Crystal record: LaAgSe2 (P212121)

LaAgSe2 was derived from LuAgSe2 (P212121) by replacing Lu by La.

Method
VASP relaxed the cell in r2SCAN, with PBE PAW potentials (Se, Ag, La), a 500 eV cutoff, Gaussian smearing of 0.02 eV. That geometry also served for the hybrid HSE06 (VASP). A copy was also relaxed with PBEsol (VASP).

Computing times, on virtual CPUs of a shared Intel Xeon server
Method | k-points | One run
r2SCAN (VASP) | 6×4×2 | 5.4 min on 8 CPUs
PBEsol (VASP) | 6×4×2 | 2.9 min on 8 CPUs
HSE06 (VASP) | 4×2×1 | 4.4 min on 12 CPUs
One run is the wall time to compute the 16-atom cell from scratch, at fixed geometry with those k-points, plus any analysis of its bands, orbitals and charges, which differs between methods.

Properties
Property | Method and value
Band gap (eV) | r2SCAN gives 1.99, HSE06 gives 2.44, PBEsol gives 1.60
Formation energy (eV/atom) | r2SCAN gives −1.491, PBEsol gives −1.241
Volume per atom (Å³) | r2SCAN gives 27.76, PBEsol gives 26.40
Harmonic-mean hole mass (m_e) | r2SCAN gives 0.73, PBEsol gives 0.78

In r2SCAN the gap is direct; the valence edge is mainly Se p and Ag d. LDA in the program GPAW has no result, as it didn't converge within the allowed steps. Local-orbital PBEsol in the program CP2K has no result, as its relaxation didn't settle in 14 steps.

Stability
At 0 K, the machine-learned potential PET-OMat-S+D3(BJ) finds no imaginary vibration in a supercell of 64 atoms.

Structure
data_LaAgSe2
_symmetry_space_group_name_H-M 'P212121'
_symmetry_Int_Tables_number 19
_cell_length_a 4.569
_cell_length_b 6.81
_cell_length_c 14.271
_cell_angle_alpha 90
_cell_angle_beta 90
_cell_angle_gamma 90
loop_
_atom_site_label
_atom_site_fract_x
_atom_site_fract_y
_atom_site_fract_z
Se1 0.7582 0.1161 0.2263
Se2 0.2397 0.0065 0.4798
Ag1 0.0244 0.3118 0.3751
La1 0.258 0.3131 0.1262

La has 6 Se at 2.95 to 3.05 Å; Ag has 4 Se at 2.72 to 2.79 Å.